Computed properties of Ba3CaTe2Se2 (Ima2)

Ba3CaTe2Se2 was built from Ba3CaSe4 (Cmmm) by replacing 50% of the Se by Te in an ordered pattern, then rearranging the Se and Te atoms into a pattern of space group Ima2.

Method
HSE06: hybrid DFT (VASP), gave the structure
r2SCAN: meta-GGA DFT (VASP), relaxed for itself
PET-MAD-S 1.6: machine-learned potential, relaxed for itself

Computing times, on virtual CPUs of a shared Intel Xeon server
Method | k-points | One run
HSE06 (VASP) | 2×2×2 | not given
r2SCAN (VASP) | 4×4×4 | not given
TASK (GPAW) | 4×4×4 | 28 min on 8 CPUs
HSE12s (VASP) | 2×2×2 | not given
PET-MAD-S 1.6 | n/a | under 1 s on 1 CPU
One run is the wall time to compute the 16-atom cell from scratch, at fixed geometry with those k-points, plus any analysis of its bands, orbitals and charges, which differs between methods. Semilocal runs correct the energies, forces and stresses of HSE06 (VASP) for a coarse k-mesh, and a single run's time leaves them out.

Spin-orbit coupling is left out of the properties listed below, though the crystal holds Te. The HSE06 k-mesh is coarse, which can put its gap about 0.05 eV off.

Structure
The crystal is orthorhombic (Ima2). Its primitive cell in extended XYZ format, in Å:
16
Lattice="4.7213 6.6759 4.7256 -4.7213 -6.6759 4.7256 4.7213 -6.6759 4.7256" pbc="T T T"
Ca 4.642 -0.065 9.451
Ca 4.642 0.065 4.726
Se -2.225 -6.676 7.088
Se 2.497 0 7.088
Se 4.719 -3.221 9.451
Se 4.719 3.221 4.726
Te 2.205 -6.676 7.088
Te 6.927 0 7.088
Te 0.001 -9.898 9.451
Te 0.001 -3.454 4.726
Ba 0.082 -0.042 9.451
Ba 0.082 0.042 4.726
Ba 2.37 3.259 2.465
Ba 2.37 3.259 6.986
Ba 2.37 -3.259 11.712
Ba 2.37 -3.259 7.191

Properties
Band gap (eV): HSE06 gives 2.40, r2SCAN gives 2.00
Formation energy (eV/atom): HSE06 gives −2.087, r2SCAN gives −2.167, PET-MAD-S 1.6 gives −2.207
Volume per atom (Å³): HSE06 gives 37.24, r2SCAN gives 37.50, PET-MAD-S 1.6 gives 37.16
Bulk modulus (GPa): PET-MAD-S 1.6 gives 37

In HSE06 the gap is direct in this ordered cell; the valence edge is mainly Te p and Se p; the conduction edge is mainly Ba d and Ca d.

Stability
At 0 K, PET-MAD-S 1.6 finds no imaginary vibration at the zone centre.